Crystal record: PbSiC (P-3m1)

PbSiC was built from GeSiC (P-3m1; itself made from Ge by substitution) by replacing Ge by Pb.

We optimised the atoms and lattice with plane-wave PBEsol in our DFT code, keeping the symmetry. For comparison we relaxed it with the hybrid HSE06 (our DFT code), the machine-learned potential PET-OMat-S and r2SCAN (VASP).

Computing times, on virtual CPUs of a shared AMD EPYC server
Method | k-points | One run
PBEsol (our DFT code) | 12×12×4 | 24 s on 1 CPU
r2SCAN (VASP) | 12×12×4 | not given
MS1 (VASP) | 12×12×4 | not given
HSE06 (our DFT code) | 10×10×3 | 27 s on 4 CPUs
HSE12s (our DFT code) | 10×10×3 | 25 s on 4 CPUs
PET-OMat-S | n/a | under 1 s on 1 CPU
One run is the wall time to compute the 6-atom cell from scratch, at fixed geometry with those k-points, plus any analysis of its bands, orbitals and charges, which differs between methods.

A machine-learned potential finds that this structure, once disturbed, distorts and gains at least 87 meV per atom. The formation energy's elemental references include diamond-cubic C. HSE06 tends to make a metal's bands too wide and its moments too large, so a GGA is often nearer to measurement. The density of states is a broadened average over interpolated bands, and can be 20% or more from the value at the Fermi level itself.

Method | Formation energy (eV/atom) | Volume per atom (Å³) | Density of states at E_F (states/eV per atom) | Highest phonon at Γ (cm⁻¹)
PBEsol | 0.805 | 20.92 | 0.34 | 1370
HSE06 | 0.869 | 21.45 | 0.37 | 1439
PET-OMat-S | 0.753 | 22.25 | n/a | 1427
r2SCAN | 0.744 | 21.53 | 0.34 | 1421

It has no band gap in PBEsol, and the states at the Fermi level are mainly Pb p and C p. It has none in HSE06 or HSE12s either.

At 0 K, PBEsol finds it unstable against strain. In PBEsol it is unstable against its elements.

{"space_group": "P-3m1 (No. 164)", "abc_angstrom": [3.757, 3.757, 10.269], "angles": [90, 90, 120], "sites": [["C", "2c", 0, 0, 0.0645], ["Si", "2d", 0.6667, 0.3333, 0.4628], ["Pb", "2d", 0.6667, 0.3333, 0.1847]]}